Relaxed structures from a DFT study of Bi on S's site in MoS2 (P63/mmc)

They can include metastable forms and reference structures, such as a clean host or a free molecule. Learned potentials proposed many of the starting structures, and made any amorphous part.

A periodic cell (BiMo18S35, charge -1), relaxed in DD-RSH-CAM:
54
Lattice="9.5196 0 0 4.7598 8.2442 0 0 0 12.4361" pbc="T T T"
S 1.587 0.915 1.534
S 4.76 0.911 1.532
S 7.935 0.914 1.534
S 3.177 3.662 1.534
S 6.346 3.661 1.532
S 9.522 3.661 1.533
S 4.76 6.408 1.532
S 7.935 6.41 1.531
S 11.105 6.41 1.532
Mo 3.174 1.827 3.067
Mo 6.34 1.827 3.066
Mo 9.517 1.825 3.071
Mo 4.759 4.575 3.069
Mo 7.928 4.575 3.064
Mo 11.108 4.576 3.066
Mo 6.345 7.318 3.064
Mo 9.517 7.321 3.071
Mo 12.69 7.317 3.065
S 1.595 0.906 4.597
S 4.761 0.912 4.606
S 7.925 0.906 4.597
S 3.179 3.663 4.605
S 6.346 3.662 4.605
S 9.52 3.671 4.595
S 4.762 6.407 4.606
S 7.934 6.408 4.604
S 11.109 6.408 4.606
Bi 9.526 1.836 7.31
S 3.174 1.824 7.846
S 6.344 1.829 7.843
S 4.757 4.575 7.843
S 11.104 4.584 7.85
S 12.691 7.319 7.846
S 7.926 4.591 7.859
S 6.353 7.31 7.857
S 9.52 7.325 7.871
Mo 1.63 0.89 9.397
Mo 4.768 0.925 9.392
Mo 7.907 0.899 9.393
Mo 3.181 3.665 9.376
Mo 6.341 3.667 9.378
Mo 9.522 3.713 9.399
Mo 4.762 6.402 9.379
Mo 7.934 6.412 9.404
Mo 11.118 6.413 9.395
S 3.184 1.839 10.921
S 6.343 1.841 10.922
S 9.523 1.83 10.85
S 4.756 4.572 10.913
S 7.911 4.575 10.924
S 11.124 4.58 10.922
S 6.334 7.307 10.925
S 9.526 7.331 10.921
S 12.703 7.315 10.924

A periodic cell (BiMo18S35, charge +1), relaxed in DD-RSH-CAM:
54
Lattice="9.5196 0 0 4.7598 8.2442 0 0 0 12.4361" pbc="T T T"
S 1.584 0.915 1.543
S 4.759 0.916 1.546
S 7.925 0.916 1.545
S 3.177 3.668 1.549
S 6.339 3.663 1.548
S 9.519 3.668 1.543
S 4.755 6.408 1.545
S 7.935 6.41 1.545
S 11.1 6.412 1.55
Mo 3.169 1.831 3.077
Mo 6.332 1.833 3.081
Mo 9.511 1.829 3.072
Mo 4.754 4.579 3.084
Mo 7.921 4.578 3.076
Mo 11.103 4.578 3.08
Mo 6.338 7.319 3.072
Mo 9.511 7.328 3.083
Mo 12.684 7.321 3.078
S 1.593 0.917 4.591
S 4.752 0.92 4.614
S 7.923 0.917 4.596
S 3.174 3.666 4.612
S 6.341 3.669 4.614
S 9.514 3.667 4.592
S 4.759 6.419 4.612
S 7.926 6.419 4.612
S 11.102 6.419 4.614
Bi 9.507 1.827 7.246
S 3.176 1.832 7.843
S 6.345 1.821 7.843
S 12.698 7.329 7.845
S 7.945 4.542 7.871
S 4.758 4.567 7.859
S 11.115 4.561 7.857
S 6.33 7.346 7.859
S 9.526 7.322 7.862
Mo 1.632 0.927 9.398
Mo 4.766 0.921 9.383
Mo 7.916 0.909 9.385
Mo 6.349 3.642 9.377
Mo 3.18 3.651 9.388
Mo 9.551 3.706 9.422
Mo 4.758 6.422 9.37
Mo 7.942 6.412 9.37
Mo 11.121 6.41 9.378
S 3.187 1.83 10.932
S 6.344 1.834 10.917
S 9.525 1.831 10.862
S 4.766 4.586 10.893
S 7.925 4.59 10.915
S 11.133 4.596 10.935
S 6.355 7.322 10.904
S 9.521 7.323 10.904
S 12.699 7.321 10.913
